RbCdYBr5Cl (P1)

RbCdYBr5Cl was modelled from RbCdInBr6 (P312) by replacing In by Y, then replacing 16.7% of the Br by Cl in an ordered pattern.

Structure relaxed by HSE06 in our DFT code. Relaxed separately: r2SCAN (our DFT code) and the machine-learned potential PET-MAD-S 1.6.

Computing times, on virtual CPUs of a shared AMD EPYC server
Method | k-points | One run
HSE06 (our DFT code) | 4×4×3 | 2 min on 2 CPUs
r2SCAN (our DFT code) | 4×4×3 | 97 s on 1 CPU
LAK (VASP) | 4×4×3 | not given
PET-MAD-S 1.6 | n/a | under 1 s on 1 CPU
One run is the wall time to compute the 9-atom cell from scratch, at fixed geometry with those k-points, plus any analysis of its bands, orbitals and charges, which differs between methods.

The formation energy's elemental references include the Br2 molecule.

data_RbCdYBr5Cl
_symmetry_space_group_name_H-M 'P1'
_symmetry_Int_Tables_number 1
_cell_length_a 7.152
_cell_length_b 7.192
_cell_length_c 7.609
_cell_angle_alpha 90.87
_cell_angle_beta 91.46
_cell_angle_gamma 119.19
loop_
_atom_site_label
_atom_site_fract_x
_atom_site_fract_y
_atom_site_fract_z
Cl1 0.3728 0.3716 0.3038
Br1 0.9882 0.6069 0.279
Br2 0.6084 0.9844 0.2823
Br3 0.0081 0.3729 0.7067
Br4 0.6414 0.6411 0.7098
Br5 0.3718 0.0079 0.7074
Rb1 0.0185 0.0194 0.0153
Cd1 0.3304 0.6653 0.5006
Y1 0.6604 0.3305 0.4952

Property | HSE06 | r2SCAN | PET-MAD-S 1.6
Band gap (eV) | 4.60 | 3.98 | n/a
Formation energy (eV/atom) | −1.824 | −1.941 | −1.950
Volume per atom (Å³) | 37.93 | 37.06 | 37.18
Bulk modulus (GPa) | n/a | n/a | 12

In HSE06 the gap is direct. r2SCAN-L in the program VASP has no result, as it failed a test of convergence.

At 0 K, HSE06 finds no imaginary vibration at the zone centre, though PET-MAD-S 1.6 finds a vibration that is very soft or unstable.